Relaxed structures: Ca2Pd4Ga3Si

The amount of Pt in Ca2Pd4Ga3Si was varied, by putting it in place of one Pd atom (site 1 of 3) in cells of 20 and 10 atoms. In each cell the atoms and the lattice relaxed.

Ca2Pd4Ga3Si (P-4m2), relaxed in PBEsol (GPAW):
{"group": "P-4m2", "cell": {"a": 4.083, "c": 10.834}, "sites": [["Ca", "2g", 0, 0.5, 0.2581], ["Ga", "1c", 0.5, 0.5, 0.5], ["Ga", "2g", 0, 0.5, 0.8641], ["Pd", "1a", 0, 0, 0], ["Pd", "1b", 0.5, 0.5, 0], ["Pd", "2g", 0, 0.5, 0.6318], ["Si", "1d", 0, 0, 0.5]]}

Ca2Pd4Ga3Si (P-4m2), relaxed in TM (VASP):
{"group": "P-4m2", "cell": {"a": 4.056, "c": 10.969}, "sites": [["Ca", "2g", 0, 0.5, 0.2582], ["Ga", "1c", 0.5, 0.5, 0.5], ["Ga", "2g", 0, 0.5, 0.8641], ["Pd", "1a", 0, 0, 0], ["Pd", "1b", 0.5, 0.5, 0], ["Pd", "2g", 0, 0.5, 0.6332], ["Si", "1d", 0, 0, 0.5]]}

Ca2Pd4Ga3Si (P-4m2), relaxed in LDA (SIESTA):
{"group": "P-4m2", "cell": {"a": 4.026, "c": 10.807}, "sites": [["Ca", "2g", 0, 0.5, 0.258], ["Ga", "1c", 0.5, 0.5, 0.5], ["Ga", "2g", 0, 0.5, 0.8633], ["Pd", "1a", 0, 0, 0], ["Pd", "1b", 0.5, 0.5, 0], ["Pd", "2g", 0, 0.5, 0.6334], ["Si", "1d", 0, 0, 0.5]]}

Pt substituting for Pd (site 1 of 3) in Ca2Pd4Ga3Si (P-4m2), 12.5% Pt, relaxed in r2SCAN (VASP):
{"group": "I-42m", "cell": {"a": 5.931, "c": 20.965}, "sites": [["Ca", "8i", 0.2498, 0.2498, 0.6288], ["Ga", "4d", 0, 0.5, 0.25], ["Ga", "8i", 0.2484, 0.2484, 0.9332], ["Pd", "2b", 0, 0, 0.5], ["Pd", "4c", 0, 0.5, 0], ["Pd", "8i", 0.2492, 0.2492, 0.314], ["Pt", "2a", 0, 0, 0], ["Si", "4e", 0, 0, 0.2493]]}

Pt substituting for Pd (site 1 of 3) in Ca2Pd4Ga3Si (P-4m2), 12.5% Pt, relaxed in PBEsol (GPAW):
{"group": "I-42m", "cell": {"a": 5.837, "c": 21.239}, "sites": [["Ca", "8i", 0.2497, 0.2497, 0.129], ["Ga", "4d", 0, 0.5, 0.25], ["Ga", "8i", 0.2494, 0.2494, 0.9319], ["Pd", "2b", 0, 0, 0.5], ["Pd", "4c", 0, 0.5, 0], ["Pd", "8i", 0.2491, 0.2491, 0.3149], ["Pt", "2a", 0, 0, 0], ["Si", "4e", 0, 0, 0.2494]]}

Pt substituting for Pd (site 1 of 3) in Ca2Pd4Ga3Si (P-4m2), 12.5% Pt, relaxed in TM (VASP):
{"group": "I-42m", "cell": {"a": 5.815, "c": 21.409}, "sites": [["Ca", "8i", 0.2496, 0.2496, 0.1287], ["Ga", "4d", 0, 0.5, 0.25], ["Ga", "8i", 0.2497, 0.2497, 0.9316], ["Pd", "2b", 0, 0, 0.5], ["Pd", "4c", 0, 0.5, 0], ["Pd", "8i", 0.2489, 0.2489, 0.3153], ["Pt", "2a", 0, 0, 0], ["Si", "4e", 0, 0, 0.2493]]}

Pt substituting for Pd (site 1 of 3) in Ca2Pd4Ga3Si (P-4m2), 12.5% Pt, relaxed in LDA (SIESTA):
{"group": "I-42m", "cell": {"a": 5.757, "c": 21.18}, "sites": [["Ca", "8i", 0.2496, 0.2496, 0.1287], ["Ga", "4d", 0, 0.5, 0.25], ["Ga", "8i", 0.2495, 0.2495, 0.9315], ["Pd", "2b", 0, 0, 0.5], ["Pd", "4c", 0, 0.5, 0], ["Pd", "8i", 0.249, 0.249, 0.3156], ["Pt", "2a", 0, 0, 0], ["Si", "4e", 0, 0, 0.2494]]}

Pt substituting for Pd (site 1 of 3) in Ca2Pd4Ga3Si (P-4m2), 25% Pt, relaxed in r2SCAN (VASP):
10
Lattice="4.3007 0 0 0 4.3007 0 0 0 10.026" pbc="T T T"
Pt 0 0 0
Pd 2.15 2.15 0
Ga 2.15 0 1.289
Ca 0 2.15 2.519
Pd 2.15 0 3.778
Si 0 0 5.013
Ga 2.15 2.15 5.013
Pd 0 2.15 6.248
Ca 2.15 0 7.507
Ga 0 2.15 8.737

Pt substituting for Pd (site 1 of 3) in Ca2Pd4Ga3Si (P-4m2), 25% Pt, relaxed in PBEsol (GPAW) (doubtful: it relaxed to a cell whose proportions differ from the given one's by over 8%):
10
Lattice="4.102 0 0 0 4.102 0 0 0 10.7454" pbc="T T T"
Pt 0 0 0
Pd 2.051 2.051 0
Ga 2.051 0 1.463
Ca 0 2.051 2.741
Pd 2.051 0 3.968
Si 0 0 5.373
Ga 2.051 2.051 5.373
Pd 0 2.051 6.777
Ca 2.051 0 8.004
Ga 0 2.051 9.282

Pt substituting for Pd (site 1 of 3) in Ca2Pd4Ga3Si (P-4m2), 25% Pt, relaxed in LDA (SIESTA):
10
Lattice="4.1963 0 0 0 4.1963 0 0 0 10.0562" pbc="T T T"
Pt 0 0 0
Pd 2.098 2.098 0
Ga 2.098 0 1.337
Ca 0 2.098 2.535
Pd 2.098 0 3.772
Si 0 0 5.028
Ga 2.098 2.098 5.028
Pd 0 2.098 6.285
Ca 2.098 0 7.521
Ga 0 2.098 8.719
